Relaxed structures: Ca2YS3

A uniaxial stress strained Ca2YS3 along [0001]. Positive strain is tensile. Indices refer to the conventional cell of the ordered crystal (P-3m1). On the cubic axes of the simpler crystal in which Ca and Y aren't told apart, [0001] is of the type <111>. The atoms and the rest of the lattice relaxed, so that the only stress is the imposed one.

Ca2YS3 (P-3m1), relaxed in mBEEF (VASP):
{"group": "P-3m1", "cell": {"a": 3.992, "c": 9.888}, "sites": [["Ca", "2d", "1/3", "2/3", 0.3311], ["S", "1b", 0, 0, 0.5], ["S", "2d", "1/3", "2/3", 0.8397], ["Y", "1a", 0, 0, 0]]}

Ca2YS3 (P-3m1), relaxed in r2SCAN+D3(BJ) (our DFT code):
{"group": "P-3m1", "cell": {"a": 3.938, "c": 9.754}, "sites": [["Ca", "2d", "1/3", "2/3", 0.3331], ["S", "1b", 0, 0, 0.5], ["S", "2d", "1/3", "2/3", 0.8372], ["Y", "1a", 0, 0, 0]]}

Ca2YS3 (P-3m1), -3% uniaxial strain along [0001], relaxed in r2SCAN (our DFT code):
{"group": "P-3m1", "cell": {"a": 3.995, "c": 9.518}, "sites": [["Ca", "2d", "1/3", "2/3", 0.3333], ["S", "1b", 0, 0, 0.5], ["S", "2d", "1/3", "2/3", 0.8371], ["Y", "1a", 0, 0, 0]]}

Ca2YS3 (P-3m1), -3% uniaxial strain along [0001], relaxed in PBEsol (our DFT code):
{"group": "P-3m1", "cell": {"a": 3.949, "c": 9.41}, "sites": [["Ca", "2d", "1/3", "2/3", 0.3332], ["S", "1b", 0, 0, 0.5], ["S", "2d", "1/3", "2/3", 0.8369], ["Y", "1a", 0, 0, 0]]}

Ca2YS3 (P-3m1), -3% uniaxial strain along [0001], relaxed in mBEEF (VASP):
{"group": "P-3m1", "cell": {"a": 4.027, "c": 9.592}, "sites": [["Ca", "2d", "1/3", "2/3", 0.3317], ["S", "1b", 0, 0, 0.5], ["S", "2d", "1/3", "2/3", 0.839], ["Y", "1a", 0, 0, 0]]}

Ca2YS3 (P-3m1), -3% uniaxial strain along [0001], relaxed in r2SCAN+D3(BJ) (our DFT code):
{"group": "P-3m1", "cell": {"a": 3.973, "c": 9.461}, "sites": [["Ca", "2d", "1/3", "2/3", 0.3334], ["S", "1b", 0, 0, 0.5], ["S", "2d", "1/3", "2/3", 0.8366], ["Y", "1a", 0, 0, 0]]}

Ca2YS3 (P-3m1), -3% uniaxial strain along [0001], relaxed in HSE06 (our DFT code):
{"group": "P-3m1", "cell": {"a": 3.986, "c": 9.52}, "sites": [["Ca", "2d", "1/3", "2/3", 0.3326], ["S", "1b", 0, 0, 0.5], ["S", "2d", "1/3", "2/3", 0.8374], ["Y", "1a", 0, 0, 0]]}

Ca2YS3 (P-3m1), -3% uniaxial strain along [0001], relaxed in LDA (SIESTA):
{"group": "P-3m1", "cell": {"a": 3.917, "c": 9.319}, "sites": [["Ca", "2d", "1/3", "2/3", 0.3333], ["S", "1b", 0, 0, 0.5], ["S", "2d", "1/3", "2/3", 0.8364], ["Y", "1a", 0, 0, 0]]}

Ca2YS3 (P-3m1), -1.5% uniaxial strain along [0001], relaxed in r2SCAN (our DFT code):
{"group": "P-3m1", "cell": {"a": 3.978, "c": 9.665}, "sites": [["Ca", "2d", "1/3", "2/3", 0.3331], ["S", "1b", 0, 0, 0.5], ["S", "2d", "1/3", "2/3", 0.8373], ["Y", "1a", 0, 0, 0]]}

Ca2YS3 (P-3m1), -1.5% uniaxial strain along [0001], relaxed in PBEsol (our DFT code):
{"group": "P-3m1", "cell": {"a": 3.931, "c": 9.555}, "sites": [["Ca", "2d", "1/3", "2/3", 0.333], ["S", "1b", 0, 0, 0.5], ["S", "2d", "1/3", "2/3", 0.8372], ["Y", "1a", 0, 0, 0]]}

Ca2YS3 (P-3m1), -1.5% uniaxial strain along [0001], relaxed in mBEEF (VASP):
{"group": "P-3m1", "cell": {"a": 4.009, "c": 9.741}, "sites": [["Ca", "2d", "1/3", "2/3", 0.3316], ["S", "1b", 0, 0, 0.5], ["S", "2d", "1/3", "2/3", 0.8393], ["Y", "1a", 0, 0, 0]]}

Ca2YS3 (P-3m1), -1.5% uniaxial strain along [0001], relaxed in r2SCAN+D3(BJ) (our DFT code):
{"group": "P-3m1", "cell": {"a": 3.955, "c": 9.607}, "sites": [["Ca", "2d", "1/3", "2/3", 0.3333], ["S", "1b", 0, 0, 0.5], ["S", "2d", "1/3", "2/3", 0.8369], ["Y", "1a", 0, 0, 0]]}

Ca2YS3 (P-3m1), -1.5% uniaxial strain along [0001], relaxed in HSE06 (our DFT code):
{"group": "P-3m1", "cell": {"a": 3.969, "c": 9.668}, "sites": [["Ca", "2d", "1/3", "2/3", 0.3325], ["S", "1b", 0, 0, 0.5], ["S", "2d", "1/3", "2/3", 0.8377], ["Y", "1a", 0, 0, 0]]}

Ca2YS3 (P-3m1), -1.5% uniaxial strain along [0001], relaxed in LDA (SIESTA):
{"group": "P-3m1", "cell": {"a": 3.899, "c": 9.463}, "sites": [["Ca", "2d", "1/3", "2/3", 0.3331], ["S", "1b", 0, 0, 0.5], ["S", "2d", "1/3", "2/3", 0.8367], ["Y", "1a", 0, 0, 0]]}

Ca2YS3 (P-3m1), +1.5% uniaxial strain along [0001], relaxed in r2SCAN (our DFT code):
{"group": "P-3m1", "cell": {"a": 3.946, "c": 9.959}, "sites": [["Ca", "2d", "1/3", "2/3", 0.3329], ["S", "1b", 0, 0, 0.5], ["S", "2d", "1/3", "2/3", 0.8379], ["Y", "1a", 0, 0, 0]]}

Ca2YS3 (P-3m1), +1.5% uniaxial strain along [0001], relaxed in PBEsol (our DFT code):
{"group": "P-3m1", "cell": {"a": 3.898, "c": 9.846}, "sites": [["Ca", "2d", "1/3", "2/3", 0.3328], ["S", "1b", 0, 0, 0.5], ["S", "2d", "1/3", "2/3", 0.8378], ["Y", "1a", 0, 0, 0]]}

Ca2YS3 (P-3m1), +1.5% uniaxial strain along [0001], relaxed in mBEEF (VASP):
{"group": "P-3m1", "cell": {"a": 3.975, "c": 10.037}, "sites": [["Ca", "2d", "1/3", "2/3", 0.332], ["S", "1b", 0, 0, 0.5], ["S", "2d", "1/3", "2/3", 0.8395], ["Y", "1a", 0, 0, 0]]}

Ca2YS3 (P-3m1), +1.5% uniaxial strain along [0001], relaxed in r2SCAN+D3(BJ) (our DFT code):
{"group": "P-3m1", "cell": {"a": 3.923, "c": 9.9}, "sites": [["Ca", "2d", "1/3", "2/3", 0.333], ["S", "1b", 0, 0, 0.5], ["S", "2d", "1/3", "2/3", 0.8374], ["Y", "1a", 0, 0, 0]]}

Ca2YS3 (P-3m1), +1.5% uniaxial strain along [0001], relaxed in HSE06 (our DFT code):
{"group": "P-3m1", "cell": {"a": 3.937, "c": 9.962}, "sites": [["Ca", "2d", "1/3", "2/3", 0.3322], ["S", "1b", 0, 0, 0.5], ["S", "2d", "1/3", "2/3", 0.8382], ["Y", "1a", 0, 0, 0]]}

Ca2YS3 (P-3m1), +1.5% uniaxial strain along [0001], relaxed in LDA (SIESTA):
{"group": "P-3m1", "cell": {"a": 3.866, "c": 9.751}, "sites": [["Ca", "2d", "1/3", "2/3", 0.3327], ["S", "1b", 0, 0, 0.5], ["S", "2d", "1/3", "2/3", 0.8373], ["Y", "1a", 0, 0, 0]]}

Ca2YS3 (P-3m1), +3% uniaxial strain along [0001], relaxed in r2SCAN (our DFT code):
{"group": "P-3m1", "cell": {"a": 3.931, "c": 10.107}, "sites": [["Ca", "2d", "1/3", "2/3", 0.3328], ["S", "1b", 0, 0, 0.5], ["S", "2d", "1/3", "2/3", 0.8382], ["Y", "1a", 0, 0, 0]]}

Ca2YS3 (P-3m1), +3% uniaxial strain along [0001], relaxed in PBEsol (our DFT code):
{"group": "P-3m1", "cell": {"a": 3.882, "c": 9.992}, "sites": [["Ca", "2d", "1/3", "2/3", 0.3327], ["S", "1b", 0, 0, 0.5], ["S", "2d", "1/3", "2/3", 0.8381], ["Y", "1a", 0, 0, 0]]}

Ca2YS3 (P-3m1), +3% uniaxial strain along [0001], relaxed in LDA (VASP):
{"group": "P-3m1", "cell": {"a": 3.843, "c": 9.884}, "sites": [["Ca", "2d", "1/3", "2/3", 0.3331], ["S", "1b", 0, 0, 0.5], ["S", "2d", "1/3", "2/3", 0.8371], ["Y", "1a", 0, 0, 0]]}

Ca2YS3 (P-3m1), +3% uniaxial strain along [0001], relaxed in mBEEF (VASP):
{"group": "P-3m1", "cell": {"a": 3.958, "c": 10.186}, "sites": [["Ca", "2d", "1/3", "2/3", 0.3325], ["S", "1b", 0, 0, 0.5], ["S", "2d", "1/3", "2/3", 0.8395], ["Y", "1a", 0, 0, 0]]}

Ca2YS3 (P-3m1), +3% uniaxial strain along [0001], relaxed in r2SCAN+D3(BJ) (our DFT code):
{"group": "P-3m1", "cell": {"a": 3.908, "c": 10.046}, "sites": [["Ca", "2d", "1/3", "2/3", 0.3329], ["S", "1b", 0, 0, 0.5], ["S", "2d", "1/3", "2/3", 0.8377], ["Y", "1a", 0, 0, 0]]}

Ca2YS3 (P-3m1), +3% uniaxial strain along [0001], relaxed in HSE06 (our DFT code):
{"group": "P-3m1", "cell": {"a": 3.922, "c": 10.109}, "sites": [["Ca", "2d", "1/3", "2/3", 0.3322], ["S", "1b", 0, 0, 0.5], ["S", "2d", "1/3", "2/3", 0.8385], ["Y", "1a", 0, 0, 0]]}

Ca2YS3 (P-3m1), +3% uniaxial strain along [0001], other dimensions held, relaxed in r2SCAN (our DFT code):
{"group": "P-3m1", "cell": {"a": 3.962, "c": 10.107}, "sites": [["Ca", "2d", "1/3", "2/3", 0.3327], ["S", "1b", 0, 0, 0.5], ["S", "2d", "1/3", "2/3", 0.8385], ["Y", "1a", 0, 0, 0]]}

Ca2YS3 (P-3m1), +3% uniaxial strain along [0001], other dimensions held, relaxed in PBEsol (our DFT code):
{"group": "P-3m1", "cell": {"a": 3.914, "c": 9.992}, "sites": [["Ca", "2d", "1/3", "2/3", 0.3326], ["S", "1b", 0, 0, 0.5], ["S", "2d", "1/3", "2/3", 0.8385], ["Y", "1a", 0, 0, 0]]}

Ca2YS3 (P-3m1), +3% uniaxial strain along [0001], other dimensions held, relaxed in mBEEF (VASP):
{"group": "P-3m1", "cell": {"a": 3.992, "c": 10.186}, "sites": [["Ca", "2d", "1/3", "2/3", 0.3323], ["S", "1b", 0, 0, 0.5], ["S", "2d", "1/3", "2/3", 0.8399], ["Y", "1a", 0, 0, 0]]}

Ca2YS3 (P-3m1), +3% uniaxial strain along [0001], other dimensions held, relaxed in r2SCAN+D3(BJ) (our DFT code):
{"group": "P-3m1", "cell": {"a": 3.939, "c": 10.046}, "sites": [["Ca", "2d", "1/3", "2/3", 0.3329], ["S", "1b", 0, 0, 0.5], ["S", "2d", "1/3", "2/3", 0.8381], ["Y", "1a", 0, 0, 0]]}

Ca2YS3 (P-3m1), +3% uniaxial strain along [0001], other dimensions held, relaxed in HSE06 (our DFT code):
{"group": "P-3m1", "cell": {"a": 3.953, "c": 10.109}, "sites": [["Ca", "2d", "1/3", "2/3", 0.3321], ["S", "1b", 0, 0, 0.5], ["S", "2d", "1/3", "2/3", 0.8389], ["Y", "1a", 0, 0, 0]]}

Ca2YS3 (P-3m1), +3% uniaxial strain along [0001], other dimensions held, relaxed in LDA (SIESTA):
{"group": "P-3m1", "cell": {"a": 3.883, "c": 9.895}, "sites": [["Ca", "2d", "1/3", "2/3", 0.3325], ["S", "1b", 0, 0, 0.5], ["S", "2d", "1/3", "2/3", 0.838], ["Y", "1a", 0, 0, 0]]}
